Relaxed structures: Ti3IrRhIn3

In Ti3IrRhIn3, every Rh atom was replaced by Cu, Pd or Ag. Each began in the structure of Ti3IrRhIn3, and the atoms and the lattice relaxed within its symmetry.

Ti3IrRhIn3 (P-6), relaxed in BEEF-vdW (VASP):
{"group": "P-6", "cell": {"a": 7.392, "c": 3.067}, "sites": [["In", "3k", 0.4279, 0.0985, 0.5], ["Ir", "1d", "1/3", "2/3", 0.5], ["Rh", "1b", 0, 0, 0.5], ["Ti", "3j", 0.0854, 0.749, 0]]}

Ti3IrRhIn3 (P-6), relaxed in LDA (VASP):
{"group": "P-6", "cell": {"a": 7.208, "c": 2.992}, "sites": [["In", "3k", 0.4289, 0.0988, 0.5], ["Ir", "1d", "1/3", "2/3", 0.5], ["Rh", "1b", 0, 0, 0.5], ["Ti", "3j", 0.0835, 0.7491, 0]]}

Ti3IrRhIn3 (P-6), relaxed in r2SCAN+SOC (our DFT code):
{"group": "P-6", "cell": {"a": 7.308, "c": 3.046}, "sites": [["In", "3k", 0.4291, 0.0994, 0.5], ["Ir", "1d", "1/3", "2/3", 0.5], ["Rh", "1b", 0, 0, 0.5], ["Ti", "3j", 0.0864, 0.7507, 0]]}

Ti3IrRhIn3 (P-6), relaxed in HSE06 (our DFT code):
{"group": "P-6", "cell": {"a": 7.296, "c": 3.033}, "sites": [["In", "3k", 0.4293, 0.0991, 0.5], ["Ir", "1d", "1/3", "2/3", 0.5], ["Rh", "1b", 0, 0, 0.5], ["Ti", "3j", 0.0882, 0.753, 0]]}

Ti3IrRhIn3 (P-6), relaxed in vdW-DF-cx (SIESTA):
{"group": "P-6", "cell": {"a": 7.301, "c": 3.022}, "sites": [["In", "3k", 0.4288, 0.0985, 0.5], ["Ir", "1d", "1/3", "2/3", 0.5], ["Rh", "1b", 0, 0, 0.5], ["Ti", "3j", 0.0838, 0.7489, 0]]}

Ti3IrCuIn3 (P-6), relaxed in PBEsol (our DFT code):
{"group": "P-6", "cell": {"a": 7.218, "c": 3.047}, "sites": [["Cu", "1b", 0, 0, 0.5], ["In", "3k", 0.4184, 0.0991, 0.5], ["Ir", "1d", "1/3", "2/3", 0.5], ["Ti", "3j", 0.0812, 0.7369, 0]]}

Ti3IrCuIn3 (P-6), relaxed in r2SCAN+SOC (our DFT code):
{"group": "P-6", "cell": {"a": 7.261, "c": 3.075}, "sites": [["Cu", "1b", 0, 0, 0.5], ["In", "3k", 0.4182, 0.0997, 0.5], ["Ir", "1d", "1/3", "2/3", 0.5], ["Ti", "3j", 0.0825, 0.7373, 0]]}

Ti3IrCuIn3 (P-6), relaxed in HSE06 (our DFT code):
{"group": "P-6", "cell": {"a": 7.267, "c": 3.07}, "sites": [["Cu", "1b", 0, 0, 0.5], ["In", "3k", 0.4172, 0.0999, 0.5], ["Ir", "1d", "1/3", "2/3", 0.5], ["Ti", "3j", 0.0834, 0.7336, 0]]}

Ti3IrPdIn3 (P-6), relaxed in r2SCAN+SOC (our DFT code):
{"group": "P-6", "cell": {"a": 7.343, "c": 3.068}, "sites": [["In", "3k", 0.4238, 0.0999, 0.5], ["Ir", "1d", "1/3", "2/3", 0.5], ["Pd", "1b", 0, 0, 0.5], ["Ti", "3j", 0.0851, 0.7368, 0]]}

Ti3IrAgIn3 (P-6), relaxed in PBEsol (our DFT code):
{"group": "P-6", "cell": {"a": 7.407, "c": 3.034}, "sites": [["Ag", "1b", 0, 0, 0.5], ["In", "3k", 0.4184, 0.0997, 0.5], ["Ir", "1d", "1/3", "2/3", 0.5], ["Ti", "3j", 0.0803, 0.7176, 0]]}

Ti3IrAgIn3 (P-6), relaxed in BEEF-vdW (VASP):
{"group": "P-6", "cell": {"a": 7.572, "c": 3.081}, "sites": [["Ag", "1b", 0, 0, 0.5], ["In", "3k", 0.4169, 0.0997, 0.5], ["Ir", "1d", "1/3", "2/3", 0.5], ["Ti", "3j", 0.0808, 0.7133, 0]]}

Ti3IrAgIn3 (P-6), relaxed in LDA (VASP):
{"group": "P-6", "cell": {"a": 7.33, "c": 3.014}, "sites": [["Ag", "1b", 0, 0, 0.5], ["In", "3k", 0.4188, 0.0998, 0.5], ["Ir", "1d", "1/3", "2/3", 0.5], ["Ti", "3j", 0.0795, 0.7184, 0]]}

Ti3IrAgIn3 (P-6), relaxed in r2SCAN+SOC (our DFT code):
{"group": "P-6", "cell": {"a": 7.469, "c": 3.057}, "sites": [["Ag", "1b", 0, 0, 0.5], ["In", "3k", 0.417, 0.0999, 0.5], ["Ir", "1d", "1/3", "2/3", 0.5], ["Ti", "3j", 0.0806, 0.7152, 0]]}

Ti3IrAgIn3 (P-6), relaxed in HSE06 (our DFT code):
{"group": "P-6", "cell": {"a": 7.486, "c": 3.041}, "sites": [["Ag", "1b", 0, 0, 0.5], ["In", "3k", 0.415, 0.0991, 0.5], ["Ir", "1d", "1/3", "2/3", 0.5], ["Ti", "3j", 0.0792, 0.71, 0]]}

Ti3IrAgIn3 (P-6), relaxed in vdW-DF-cx (SIESTA):
{"group": "P-6", "cell": {"a": 7.439, "c": 3.039}, "sites": [["Ag", "1b", 0, 0, 0.5], ["In", "3k", 0.4191, 0.0996, 0.5], ["Ir", "1d", "1/3", "2/3", 0.5], ["Ti", "3j", 0.0807, 0.7186, 0]]}
